Relaxed structures: Cd7ZnS5Se3

In Cd7ZnS5Se3, one Se atom in 9 (site 1 of 3) was replaced by P, As or I. All runs used one cell of 48 atoms, in which the atoms and the lattice relaxed.

Cd7ZnS5Se3 (P3m1), relaxed in r2SCAN+D4:
{"group": "P3m1", "cell": {"a": 4.159, "c": 27.361}, "sites": [["Cd", "1a", 0, 0, 0.1264], ["Cd", "1a", 0, 0, 0.3825], ["Cd", "1a", 0, 0, 0.8697], ["Cd", "1c", "2/3", "1/3", 0.2598], ["Cd", "1c", "2/3", "1/3", 0.5057], ["Cd", "1c", "2/3", "1/3", 0.7469], ["Cd", "1c", "2/3", "1/3", 0.9927], ["S", "1a", 0, 0, 0.4752], ["S", "1a", 0, 0, 0.9623], ["S", "1c", "2/3", "1/3", 0.3522], ["S", "1c", "2/3", "1/3", 0.5987], ["S", "1c", "2/3", "1/3", 0.8393], ["Se", "1a", 0, 0, 0.2226], ["Se", "1a", 0, 0, 0.7101], ["Se", "1c", "2/3", "1/3", 0.0892], ["Zn", "1a", 0, 0, 0.6206]]}

P substituting for Se (site 1 of 3) in Cd7ZnS5Se3 (P3m1), 1 in 9, relaxed in r2SCAN:
{"group": "P31m", "cell": {"a": 7.201, "c": 27.52}, "sites": [["Cd", "1a", 0, 0, 0.1302], ["Cd", "1a", 0, 0, 0.6177], ["Cd", "1a", 0, 0, 0.8683], ["Cd", "2b", "1/3", "2/3", 0.13], ["Cd", "2b", "1/3", "2/3", 0.6179], ["Cd", "2b", "1/3", "2/3", 0.8731], ["Cd", "3c", 0, 0.6665, 0.4944], ["Cd", "3c", 0, 0.6666, 0.2531], ["Cd", "3c", 0, 0.6669, 0.0068], ["Cd", "3c", 0, 0.6841, 0.741], ["P", "1a", 0, 0, 0.7781], ["S", "1a", 0, 0, 0.0377], ["S", "1a", 0, 0, 0.5253], ["S", "2b", "1/3", "2/3", 0.0375], ["S", "2b", "1/3", "2/3", 0.5254], ["S", "3c", 0, 0.6663, 0.6487], ["S", "3c", 0, 0.6666, 0.1608], ["S", "3c", 0, 0.6666, 0.4017], ["Se", "1a", 0, 0, 0.2901], ["Se", "2b", "1/3", "2/3", 0.2901], ["Se", "2b", "1/3", "2/3", 0.7768], ["Se", "3c", 0, 0.67, 0.9104], ["Zn", "1a", 0, 0, 0.3794], ["Zn", "2b", "1/3", "2/3", 0.3794]]}

P substituting for Se (site 1 of 3) in Cd7ZnS5Se3 (P3m1), 1 in 9, relaxed in PBEsol:
{"group": "P31m", "cell": {"a": 7.135, "c": 27.287}, "sites": [["Cd", "1a", 0, 0, 0.1301], ["Cd", "1a", 0, 0, 0.6177], ["Cd", "1a", 0, 0, 0.8681], ["Cd", "2b", "1/3", "2/3", 0.1299], ["Cd", "2b", "1/3", "2/3", 0.618], ["Cd", "2b", "1/3", "2/3", 0.873], ["Cd", "3c", 0, 0.6665, 0.4946], ["Cd", "3c", 0, 0.6666, 0.2528], ["Cd", "3c", 0, 0.6668, 0.0068], ["Cd", "3c", 0, 0.6839, 0.7409], ["P", "1a", 0, 0, 0.7781], ["S", "1a", 0, 0, 0.0376], ["S", "1a", 0, 0, 0.5253], ["S", "2b", "1/3", "2/3", 0.0375], ["S", "2b", "1/3", "2/3", 0.5255], ["S", "3c", 0, 0.6663, 0.6487], ["S", "3c", 0, 0.6666, 0.1607], ["S", "3c", 0, 0.6666, 0.4018], ["Se", "1a", 0, 0, 0.2902], ["Se", "2b", "1/3", "2/3", 0.2902], ["Se", "2b", "1/3", "2/3", 0.7768], ["Se", "3c", 0, 0.6703, 0.9104], ["Zn", "1a", 0, 0, 0.3798], ["Zn", "2b", "1/3", "2/3", 0.3798]]}

P substituting for Se (site 1 of 3) in Cd7ZnS5Se3 (P3m1), 1 in 9, relaxed in r2SCAN+D4:
{"group": "P31m", "cell": {"a": 7.169, "c": 27.433}, "sites": [["Cd", "1a", 0, 0, 0.1318], ["Cd", "1a", 0, 0, 0.3823], ["Cd", "1a", 0, 0, 0.8699], ["Cd", "2b", "1/3", "2/3", 0.127], ["Cd", "2b", "1/3", "2/3", 0.3821], ["Cd", "2b", "1/3", "2/3", 0.8701], ["Cd", "3c", 0, 0.316, 0.2591], ["Cd", "3c", 0, 0.3331, 0.9933], ["Cd", "3c", 0, 0.3334, 0.747], ["Cd", "3c", 0, 0.3335, 0.5056], ["P", "1a", 0, 0, 0.2219], ["S", "1a", 0, 0, 0.4747], ["S", "1a", 0, 0, 0.9622], ["S", "2b", "1/3", "2/3", 0.4746], ["S", "2b", "1/3", "2/3", 0.9624], ["S", "3c", 0, 0.3334, 0.5983], ["S", "3c", 0, 0.3335, 0.8391], ["S", "3c", 0, 0.3338, 0.3514], ["Se", "1a", 0, 0, 0.7097], ["Se", "2b", "1/3", "2/3", 0.2233], ["Se", "2b", "1/3", "2/3", 0.7097], ["Se", "3c", 0, 0.3299, 0.0895], ["Zn", "1a", 0, 0, 0.6204], ["Zn", "2b", "1/3", "2/3", 0.6204]]}

As substituting for Se (site 1 of 3) in Cd7ZnS5Se3 (P3m1), 1 in 9, relaxed in r2SCAN:
{"group": "P31m", "cell": {"a": 7.21, "c": 27.575}, "sites": [["As", "1a", 0, 0, 0.7794], ["Cd", "1a", 0, 0, 0.1302], ["Cd", "1a", 0, 0, 0.6174], ["Cd", "1a", 0, 0, 0.8725], ["Cd", "2b", "1/3", "2/3", 0.1307], ["Cd", "2b", "1/3", "2/3", 0.6166], ["Cd", "2b", "1/3", "2/3", 0.8735], ["Cd", "3c", 0, 0.666, 0.0076], ["Cd", "3c", 0, 0.6667, 0.2531], ["Cd", "3c", 0, 0.6672, 0.4939], ["Cd", "3c", 0, 0.6767, 0.7396], ["S", "1a", 0, 0, 0.0379], ["S", "1a", 0, 0, 0.525], ["S", "2b", "1/3", "2/3", 0.0384], ["S", "2b", "1/3", "2/3", 0.5245], ["S", "3c", 0, 0.6654, 0.6475], ["S", "3c", 0, 0.6668, 0.4013], ["S", "3c", 0, 0.6669, 0.1611], ["Se", "1a", 0, 0, 0.2901], ["Se", "2b", "1/3", "2/3", 0.29], ["Se", "2b", "1/3", "2/3", 0.777], ["Se", "3c", 0, 0.6665, 0.9114], ["Zn", "1a", 0, 0, 0.379], ["Zn", "2b", "1/3", "2/3", 0.3791]]}

As substituting for Se (site 1 of 3) in Cd7ZnS5Se3 (P3m1), 1 in 9, relaxed in PBEsol:
{"group": "P31m", "cell": {"a": 7.144, "c": 27.345}, "sites": [["As", "1a", 0, 0, 0.2205], ["Cd", "1a", 0, 0, 0.1273], ["Cd", "1a", 0, 0, 0.3826], ["Cd", "1a", 0, 0, 0.8699], ["Cd", "2b", "1/3", "2/3", 0.1267], ["Cd", "2b", "1/3", "2/3", 0.3834], ["Cd", "2b", "1/3", "2/3", 0.8694], ["Cd", "3c", 0, 0.3235, 0.2605], ["Cd", "3c", 0, 0.3328, 0.5061], ["Cd", "3c", 0, 0.3333, 0.7471], ["Cd", "3c", 0, 0.3342, 0.9923], ["S", "1a", 0, 0, 0.475], ["S", "1a", 0, 0, 0.9621], ["S", "2b", "1/3", "2/3", 0.4755], ["S", "2b", "1/3", "2/3", 0.9616], ["S", "3c", 0, 0.333, 0.839], ["S", "3c", 0, 0.3332, 0.5986], ["S", "3c", 0, 0.3346, 0.3525], ["Se", "1a", 0, 0, 0.7099], ["Se", "2b", "1/3", "2/3", 0.223], ["Se", "2b", "1/3", "2/3", 0.7099], ["Se", "3c", 0, 0.3336, 0.0885], ["Zn", "1a", 0, 0, 0.6206], ["Zn", "2b", "1/3", "2/3", 0.6206]]}

As substituting for Se (site 1 of 3) in Cd7ZnS5Se3 (P3m1), 1 in 9, relaxed in r2SCAN+D4:
{"group": "P31m", "cell": {"a": 7.178, "c": 27.489}, "sites": [["As", "1a", 0, 0, 0.2205], ["Cd", "1a", 0, 0, 0.1274], ["Cd", "1a", 0, 0, 0.3827], ["Cd", "1a", 0, 0, 0.8698], ["Cd", "2b", "1/3", "2/3", 0.1267], ["Cd", "2b", "1/3", "2/3", 0.3835], ["Cd", "2b", "1/3", "2/3", 0.8693], ["Cd", "3c", 0, 0.3231, 0.2605], ["Cd", "3c", 0, 0.3328, 0.5062], ["Cd", "3c", 0, 0.3333, 0.7469], ["Cd", "3c", 0, 0.3341, 0.9924], ["S", "1a", 0, 0, 0.475], ["S", "1a", 0, 0, 0.962], ["S", "2b", "1/3", "2/3", 0.4756], ["S", "2b", "1/3", "2/3", 0.9615], ["S", "3c", 0, 0.333, 0.8388], ["S", "3c", 0, 0.3332, 0.5987], ["S", "3c", 0, 0.3347, 0.3525], ["Se", "1a", 0, 0, 0.7098], ["Se", "2b", "1/3", "2/3", 0.2231], ["Se", "2b", "1/3", "2/3", 0.7098], ["Se", "3c", 0, 0.3337, 0.0884], ["Zn", "1a", 0, 0, 0.6208], ["Zn", "2b", "1/3", "2/3", 0.6208]]}

I substituting for Se (site 1 of 3) in Cd7ZnS5Se3 (P3m1), 1 in 9, relaxed in r2SCAN:
{"group": "P31m", "cell": {"a": 7.259, "c": 27.782}, "sites": [["Cd", "1a", 0, 0, 0.1316], ["Cd", "1a", 0, 0, 0.6139], ["Cd", "1a", 0, 0, 0.8921], ["Cd", "2b", "1/3", "2/3", 0.1333], ["Cd", "2b", "1/3", "2/3", 0.6122], ["Cd", "2b", "1/3", "2/3", 0.8755], ["Cd", "3c", 0, 0.6298, 0.7337], ["Cd", "3c", 0, 0.6636, 0.012], ["Cd", "3c", 0, 0.6671, 0.2535], ["Cd", "3c", 0, 0.6678, 0.4911], ["I", "1a", 0, 0, 0.7812], ["S", "1a", 0, 0, 0.039], ["S", "1a", 0, 0, 0.5225], ["S", "2b", "1/3", "2/3", 0.0411], ["S", "2b", "1/3", "2/3", 0.5213], ["S", "3c", 0, 0.6655, 0.6445], ["S", "3c", 0, 0.6669, 0.3994], ["S", "3c", 0, 0.6678, 0.1618], ["Se", "1a", 0, 0, 0.2894], ["Se", "2b", "1/3", "2/3", 0.2892], ["Se", "2b", "1/3", "2/3", 0.7789], ["Se", "3c", 0, 0.6561, 0.9148], ["Zn", "1a", 0, 0, 0.3777], ["Zn", "2b", "1/3", "2/3", 0.3777]]}

I substituting for Se (site 1 of 3) in Cd7ZnS5Se3 (P3m1), 1 in 9, relaxed in PBEsol:
{"group": "P31m", "cell": {"a": 7.194, "c": 27.53}, "sites": [["Cd", "1a", 0, 0, 0.1087], ["Cd", "1a", 0, 0, 0.3859], ["Cd", "1a", 0, 0, 0.8685], ["Cd", "2b", "1/3", "2/3", 0.1248], ["Cd", "2b", "1/3", "2/3", 0.3875], ["Cd", "2b", "1/3", "2/3", 0.8668], ["Cd", "3c", 0, 0.3323, 0.5087], ["Cd", "3c", 0, 0.3329, 0.7467], ["Cd", "3c", 0, 0.3361, 0.9881], ["Cd", "3c", 0, 0.3675, 0.2662], ["I", "1a", 0, 0, 0.2187], ["S", "1a", 0, 0, 0.4773], ["S", "1a", 0, 0, 0.9612], ["S", "2b", "1/3", "2/3", 0.4785], ["S", "2b", "1/3", "2/3", 0.9592], ["S", "3c", 0, 0.3322, 0.8384], ["S", "3c", 0, 0.3331, 0.6004], ["S", "3c", 0, 0.3344, 0.3555], ["Se", "1a", 0, 0, 0.7106], ["Se", "2b", "1/3", "2/3", 0.2213], ["Se", "2b", "1/3", "2/3", 0.7108], ["Se", "3c", 0, 0.3441, 0.0853], ["Zn", "1a", 0, 0, 0.6217], ["Zn", "2b", "1/3", "2/3", 0.6218]]}

I substituting for Se (site 1 of 3) in Cd7ZnS5Se3 (P3m1), 1 in 9, relaxed in r2SCAN+D4:
{"group": "P31m", "cell": {"a": 7.227, "c": 27.696}, "sites": [["Cd", "1a", 0, 0, 0.1079], ["Cd", "1a", 0, 0, 0.3862], ["Cd", "1a", 0, 0, 0.8686], ["Cd", "2b", "1/3", "2/3", 0.1247], ["Cd", "2b", "1/3", "2/3", 0.3879], ["Cd", "2b", "1/3", "2/3", 0.8666], ["Cd", "3c", 0, 0.3323, 0.509], ["Cd", "3c", 0, 0.3329, 0.7466], ["Cd", "3c", 0, 0.3365, 0.988], ["Cd", "3c", 0, 0.3693, 0.2663], ["I", "1a", 0, 0, 0.2184], ["S", "1a", 0, 0, 0.4776], ["S", "1a", 0, 0, 0.9611], ["S", "2b", "1/3", "2/3", 0.4788], ["S", "2b", "1/3", "2/3", 0.9588], ["S", "3c", 0, 0.332, 0.8382], ["S", "3c", 0, 0.3332, 0.6007], ["S", "3c", 0, 0.3343, 0.3556], ["Se", "1a", 0, 0, 0.7105], ["Se", "2b", "1/3", "2/3", 0.2211], ["Se", "2b", "1/3", "2/3", 0.7107], ["Se", "3c", 0, 0.3443, 0.085], ["Zn", "1a", 0, 0, 0.6221], ["Zn", "2b", "1/3", "2/3", 0.6222]]}
